Relaxed structures: HfO2

A uniaxial stress strained HfO2 along [010]. Positive strain is tensile. The atoms and the rest of the lattice relaxed, so that the only stress is the imposed one.

HfO2 (P21/c), -3% uniaxial strain along [010], relaxed in PBE (VASP):
{"group": "P2_1/c", "cell": {"a": 5.196, "b": 5.034, "c": 5.393, "beta": 100.05}, "sites": [["Hf", "4e", 0.2741, 0.041, 0.2073], ["O", "4e", 0.0589, 0.1906, 0.8638], ["O", "4e", 0.4507, 0.746, 0.9744]]}

HfO2 (P21/c), -1.5% uniaxial strain along [010], relaxed in PBE (VASP):
{"group": "P2_1/c", "cell": {"a": 5.17, "b": 5.112, "c": 5.36, "beta": 99.89}, "sites": [["Hf", "4e", 0.2751, 0.0418, 0.2075], ["O", "4e", 0.0634, 0.1801, 0.8554], ["O", "4e", 0.4498, 0.7444, 0.9761]]}

HfO2 (P21/c), +1.5% uniaxial strain along [010], relaxed in PBE (VASP):
{"group": "P2_1/c", "cell": {"a": 5.11, "b": 5.267, "c": 5.292, "beta": 99.49}, "sites": [["Hf", "4e", 0.2764, 0.0436, 0.2084], ["O", "4e", 0.0703, 0.1639, 0.8421], ["O", "4e", 0.4485, 0.7413, 0.9784]]}

HfO2 (P21/c), +3% uniaxial strain along [010], relaxed in PBE (VASP):
{"group": "P2_1/c", "cell": {"a": 5.079, "b": 5.345, "c": 5.261, "beta": 99.31}, "sites": [["Hf", "4e", 0.2767, 0.0446, 0.2092], ["O", "4e", 0.0729, 0.1581, 0.837], ["O", "4e", 0.4481, 0.7399, 0.9789]]}

HfO2 (P21/c), +3% uniaxial strain along [010], other dimensions held, relaxed in PBE (VASP):
{"group": "P2_1/c", "cell": {"a": 5.141, "b": 5.345, "c": 5.325, "beta": 99.7}, "sites": [["Hf", "4e", 0.2755, 0.046, 0.2094], ["O", "4e", 0.0681, 0.1664, 0.8451], ["O", "4e", 0.4516, 0.7408, 0.975]]}
